Tetragonal HgTlAlTe4 from first principles

This crystal was modelled from HgInAlTe4 (I-4; itself made from HgIn2Te4 by substitution) by replacing In by Tl.

How was it computed?
VASP relaxed the cell in PBEsol, with PBE PAW potentials (Al, Te, Hg, Tl_d), a 450 eV cutoff, Gaussian smearing of 0.1 eV. A copy was also relaxed with the machine-learned potential PET-OMAD-S.

Computing times, on virtual CPUs of a shared server
Method | k-points | One run
PBEsol (VASP) | 9×9×9 | 2.9 min on 4 CPUs
PET-OMAD-S | n/a | under 1 s on 1 CPU
One run is the wall time to compute the 7-atom cell from scratch, at fixed geometry with those k-points, plus any analysis of its bands, orbitals and charges, which differs between methods.

Spin-orbit coupling is left out of the properties listed below, though the crystal holds Hg, Te and Tl.

Where are the atoms?
The crystal is tetragonal (I-4). Its primitive cell in extended XYZ format, in Å:
7
Lattice="0 -6.2317 -4.3119 0 -6.2317 4.3119 -4.3119 6.2317 0" pbc="T T T"
Al 0 -6.232 0
Tl -2.156 -3.116 2.156
Te -0.338 -4.586 -2.035
Te -3.974 1.645 2.035
Te -2.035 -7.877 0.338
Te -2.277 -1.645 -0.338
Hg 0 0 0

Al has 4 Te at 2.64 Å; Tl has 4 Te at 2.90 Å; Hg has 4 Te at 2.83 Å.

What does the calculation predict?
Band gap (eV): PBEsol gives 0.16
Formation energy (eV/atom): PBEsol gives −0.211, PET-OMAD-S gives −0.205
Volume per atom (Å³): PBEsol gives 33.10, PET-OMAD-S gives 33.02
Bulk modulus (GPa): PET-OMAD-S gives 27

The PBEsol gap is so narrow that the bands may be crossed or inverted.

What is known of its stability?
At 0 K, PET-OMAD-S finds no imaginary vibration in a supercell of 56 atoms.